LaCoBN (P4/nmm)

The starting structure is a calculated one, made by putting other elements into a structure from the Materials Project or the Crystallography Open Database and relaxing it with the learned potential PET-OMat.

How was it computed?
Structure relaxed by r2SCAN in our DFT code. Also run on that structure: the hybrid HSE06 (our DFT code) and the hybrid HSEsol+SOC (our DFT code). Relaxed separately: PBEsol (our DFT code).

Computing times, on virtual CPUs of a shared AMD EPYC server
Method | k-points | One run
r2SCAN (our DFT code) | 10×10×5 | 42 s on 1 CPU
r2SCAN (VASP) | 10×10×5 | not given
PBEsol (our DFT code) | 10×10×5 | 26 s on 1 CPU
TASK (VASP) | 10×10×5 | not given
r2SCAN (our DFT code, second run) | 10×10×5 | 27 s on 1 CPU
HSE06 (our DFT code) | 10×10×5 | 59 s on 6 CPUs
HSEsol+SOC (our DFT code) | 10×10×5 | 3.2 min on 16 CPUs
PBEsol+DMFT (w2dynamics) | 10×10×6 | not given
One run is the wall time to compute the 8-atom cell from scratch, at fixed geometry with those k-points, plus any analysis of its bands, orbitals and charges, which differs between methods. DMFT's k-points and times are for primitive cells, which can have fewer atoms, and one run covers its bands and all the iterations of its loop.

The properties listed below are for a state with no moment on Co. HSE06 tends to make a metal's bands too wide and its moments too large, so a GGA is often nearer to measurement. HSEsol+SOC tends to make a metal's bands too wide and its moments too large, so a GGA is often nearer to measurement. HSEsol is HSE06's screened hybrid on PBEsol in place of PBE. The density of states is a broadened average over interpolated bands, and can be 20% or more from the value at the Fermi level itself.

What does the calculation predict?
Property | Method and value
Formation energy (eV/atom) | r2SCAN gives −0.977, PBEsol gives −1.012
Volume per atom (Å³) | r2SCAN gives 12.76, PBEsol gives 12.46
Bulk modulus (GPa) | PBEsol gives 178
Density of states at E_F (states/eV per atom) | r2SCAN gives 0.22, HSE06 gives 0.14, PBEsol gives 0.29, HSEsol+SOC gives 0.14
Shear modulus (GPa) | PBEsol gives 79
Debye temperature from elasticity (K) | PBEsol gives 469
Highest phonon at Γ (cm⁻¹) | PBEsol gives 923

It has no band gap in r2SCAN. It has none in HSE06 or HSEsol+SOC either. Dynamical mean-field theory (PBEsol+DMFT in w2dynamics; U = 8.1 eV and J = 0.88 eV on Co d; a static U of 6 eV on N p; no 4f states) describes the paramagnet at 600 K. Such results depend on U and J, and some true Mott insulators stay metals. The paramagnet is a Fermi liquid. It has a mass enhancement of 1.2 and no large unscreened d moment.

What is known of its stability?
At 0 K, PBEsol finds no imaginary vibration at the zone centre.

Where are the atoms?
{"space_group": "P4/nmm (No. 129, origin choice 1)", "abc_angstrom": [3.721, 3.721, 7.373], "angles": [90, 90, 90], "sites": [["B", "2c", 0, 0.5, 0.1332], ["N", "2c", 0, 0.5, 0.3347], ["Co", "2a", 0, 0, 0], ["La", "2c", 0.5, 0, 0.3176]]}